Computed properties of Cd2HfZn3 (P4/mmm)

Cd2HfZn3 was built from Mg2HfZn3 (P4/mmm) by replacing Mg by Cd.

r2SCAN: meta-GGA DFT (our DFT code), gave the structure
HSE06: hybrid DFT (our DFT code), relaxed for itself
PBEsol: plane-wave DFT (our DFT code), relaxed for itself
PET-OMAD-S: machine-learned potential, relaxed for itself

Computing times, on virtual CPUs of a shared AMD EPYC server
Method | k-points | One run
r2SCAN (our DFT code) | 13×13×4 | 53 s on 1 CPU
PBEsol (our DFT code) | 13×13×4 | 50 s on 1 CPU
mBEEF (VASP) | 13×13×4 | not given
r2SCAN+SOC (our DFT code) | 13×13×4 | 55 s on 2 CPUs
HSE06 (our DFT code) | 11×11×3 | 33 s on 6 CPUs
PET-OMAD-S | n/a | under 1 s on 1 CPU
One run is the wall time to compute the 6-atom cell from scratch, at fixed geometry with those k-points, plus any analysis of its bands, orbitals and charges, which differs between methods.

HSE06 tends to make a metal's bands too wide and its moments too large, so a GGA is often nearer to measurement. The density of states is a broadened average over interpolated bands, and can be 20% or more from the value at the Fermi level itself.

The crystal is tetragonal (P4/mmm). Its primitive cell in POSCAR format:
Cd2HfZn3
1.0
3.1098 0 0
0 3.1098 0
0 0 10.9466
Cd Zn Hf
2 3 1
Direct
0 0 0.3335
0 0 0.6665
0.5 0.5 0.5
0.5 0.5 0.1678
0.5 0.5 0.8322
0 0 0

At 0 K, r2SCAN finds no imaginary vibration at the zone centre, though PET-OMAD-S finds a vibration that is very soft or unstable.

Property | Method and value
Formation energy (eV/atom) | r2SCAN gives −0.025, HSE06 gives −0.027, PBEsol gives −0.033, PET-OMAD-S gives −0.043
Volume per atom (Å³) | r2SCAN gives 17.64, HSE06 gives 18.26, PBEsol gives 17.25, PET-OMAD-S gives 17.34
Bulk modulus (GPa) | HSE06 gives 75, PBEsol gives 88, PET-OMAD-S gives 84
Density of states at E_F (states/eV per atom) | r2SCAN gives 0.28, HSE06 gives 0.25, PBEsol gives 0.30
Shear modulus (GPa) | PBEsol gives 35, PET-OMAD-S gives 23
Debye temperature from elasticity (K) | PBEsol gives 245, PET-OMAD-S gives 199
Highest phonon at Γ (cm⁻¹) | r2SCAN gives 172, HSE06 gives 166, PBEsol gives 175, PET-OMAD-S gives 169

It has no band gap in r2SCAN. It has none in HSE06 either.